Relaxed structures: Ta6O

Hydrostatic pressure was applied to Ta6O. The atoms and the lattice relaxed at each pressure.

Ta6O (C2/m), at 5 GPa, relaxed in r2SCAN (our DFT code):
{"group": "C2/m", "cell": {"a": 4.845, "b": 9.568, "c": 4.838, "beta": 95.89}, "sites": [["O", "2a", 0, 0, 0], ["Ta", "4i", 0.213, 0.5, 0.2821], ["Ta", "8j", 0.2398, 0.1673, 0.2447]]}

Ta6O (C2/m), at 5 GPa, relaxed in PBEsol (our DFT code):
{"group": "C2/m", "cell": {"a": 4.817, "b": 9.515, "c": 4.812, "beta": 96.19}, "sites": [["O", "2a", 0, 0, 0], ["Ta", "4i", 0.213, 0.5, 0.2823], ["Ta", "8j", 0.2397, 0.1675, 0.245]]}

Ta6O (C2/m), at 5 GPa, relaxed in BEEF-vdW (VASP):
{"group": "C2/m", "cell": {"a": 4.871, "b": 9.633, "c": 4.867, "beta": 95.94}, "sites": [["O", "2a", 0, 0, 0], ["Ta", "4i", 0.2122, 0.5, 0.2821], ["Ta", "8j", 0.2398, 0.168, 0.246]]}

Ta6O (C2/m), at 10 GPa, relaxed in r2SCAN (our DFT code):
{"group": "C2/m", "cell": {"a": 4.816, "b": 9.501, "c": 4.809, "beta": 96.02}, "sites": [["O", "2a", 0, 0, 0], ["Ta", "4i", 0.2128, 0.5, 0.2823], ["Ta", "8j", 0.2397, 0.1674, 0.2447]]}

Ta6O (C2/m), at 10 GPa, relaxed in PBEsol (our DFT code):
{"group": "C2/m", "cell": {"a": 4.787, "b": 9.45, "c": 4.784, "beta": 96.31}, "sites": [["O", "2a", 0, 0, 0], ["Ta", "4i", 0.2128, 0.5, 0.2824], ["Ta", "8j", 0.2396, 0.1676, 0.245]]}

Ta6O (C2/m), at 10 GPa, relaxed in BEEF-vdW (VASP):
{"group": "C2/m", "cell": {"a": 4.84, "b": 9.561, "c": 4.836, "beta": 96.08}, "sites": [["O", "2a", 0, 0, 0], ["Ta", "4i", 0.212, 0.5, 0.2822], ["Ta", "8j", 0.2397, 0.1681, 0.2459]]}

Ta6O (C2/m), at 15 GPa, relaxed in r2SCAN (our DFT code):
{"group": "C2/m", "cell": {"a": 4.788, "b": 9.44, "c": 4.782, "beta": 96.13}, "sites": [["O", "2a", 0, 0, 0], ["Ta", "4i", 0.2126, 0.5, 0.2824], ["Ta", "8j", 0.2397, 0.1676, 0.2447]]}

Ta6O (C2/m), at 15 GPa, relaxed in PBEsol (our DFT code):
{"group": "C2/m", "cell": {"a": 4.759, "b": 9.392, "c": 4.757, "beta": 96.42}, "sites": [["O", "2a", 0, 0, 0], ["Ta", "4i", 0.2126, 0.5, 0.2826], ["Ta", "8j", 0.2396, 0.1678, 0.2449]]}

Ta6O (C2/m), at 15 GPa, relaxed in BEEF-vdW (VASP):
{"group": "C2/m", "cell": {"a": 4.812, "b": 9.498, "c": 4.808, "beta": 96.2}, "sites": [["O", "2a", 0, 0, 0], ["Ta", "4i", 0.2117, 0.5, 0.2822], ["Ta", "8j", 0.2395, 0.1683, 0.2459]]}

Ta6O (C2/m), at 20 GPa, relaxed in r2SCAN (our DFT code):
{"group": "C2/m", "cell": {"a": 4.762, "b": 9.383, "c": 4.757, "beta": 96.25}, "sites": [["O", "2a", 0, 0, 0], ["Ta", "4i", 0.2124, 0.5, 0.2825], ["Ta", "8j", 0.2396, 0.1677, 0.2447]]}

Ta6O (C2/m), at 20 GPa, relaxed in PBEsol (our DFT code):
{"group": "C2/m", "cell": {"a": 4.734, "b": 9.336, "c": 4.733, "beta": 96.53}, "sites": [["O", "2a", 0, 0, 0], ["Ta", "4i", 0.2124, 0.5, 0.2827], ["Ta", "8j", 0.2396, 0.1679, 0.245]]}

Ta6O (C2/m), at 20 GPa, relaxed in BEEF-vdW (VASP):
{"group": "C2/m", "cell": {"a": 4.784, "b": 9.438, "c": 4.782, "beta": 96.31}, "sites": [["O", "2a", 0, 0, 0], ["Ta", "4i", 0.2116, 0.5, 0.2823], ["Ta", "8j", 0.2395, 0.1684, 0.2458]]}

Ta6O (C2/m), at 20 GPa, relaxed in r2SCAN+SOC (our DFT code):
{"group": "C2/m", "cell": {"a": 4.763, "b": 9.374, "c": 4.758, "beta": 96.22}, "sites": [["O", "2a", 0, 0, 0], ["Ta", "4i", 0.2124, 0.5, 0.2821], ["Ta", "8j", 0.2391, 0.1677, 0.2447]]}

Ta6O (C2/m), at 20 GPa, relaxed in HSE06 (our DFT code):
{"group": "C2/m", "cell": {"a": 4.76, "b": 9.391, "c": 4.752, "beta": 96.07}, "sites": [["O", "2a", 0, 0, 0], ["Ta", "4i", 0.2127, 0.5, 0.282], ["Ta", "8j", 0.2389, 0.1674, 0.2443]]}
